Relaxed structures: CuGaSe2

Hydrostatic pressure was applied to CuGaSe2. The atoms and the lattice relaxed at each pressure.

CuGaSe2 (I-42d), relaxed in r2SCAN+D3(BJ):
{"group": "I-42d", "cell": {"a": 5.576, "c": 11.038}, "sites": [["Cu", "4a", 0, 0, 0], ["Ga", "4b", 0, 0, 0.5], ["Se", "8d", 0.2459, 0.75, 0.125]]}

CuGaSe2 (I-42d), at 1 GPa, relaxed in r2SCAN:
{"group": "I-42d", "cell": {"a": 5.582, "c": 11.049}, "sites": [["Cu", "4a", 0, 0, 0], ["Ga", "4b", 0, 0, 0.5], ["Se", "8d", 0.246, 0.75, 0.125]]}

CuGaSe2 (I-42d), at 1 GPa, relaxed in PBEsol:
{"group": "I-42d", "cell": {"a": 5.545, "c": 11.025}, "sites": [["Cu", "4a", 0, 0, 0], ["Ga", "4b", 0, 0, 0.5], ["Se", "8d", 0.2416, 0.75, 0.125]]}

CuGaSe2 (I-42d), at 2 GPa, relaxed in r2SCAN:
{"group": "I-42d", "cell": {"a": 5.558, "c": 11.002}, "sites": [["Cu", "4a", 0, 0, 0], ["Ga", "4b", 0, 0, 0.5], ["Se", "8d", 0.2456, 0.75, 0.125]]}

CuGaSe2 (I-42d), at 4 GPa, relaxed in r2SCAN:
{"group": "I-42d", "cell": {"a": 5.513, "c": 10.915}, "sites": [["Cu", "4a", 0, 0, 0], ["Ga", "4b", 0, 0, 0.5], ["Se", "8d", 0.245, 0.75, 0.125]]}

CuGaSe2 (I-42d), at 4 GPa, relaxed in r2SCAN+D3(BJ):
{"group": "I-42d", "cell": {"a": 5.486, "c": 10.863}, "sites": [["Cu", "4a", 0, 0, 0], ["Ga", "4b", 0, 0, 0.5], ["Se", "8d", 0.2447, 0.75, 0.125]]}
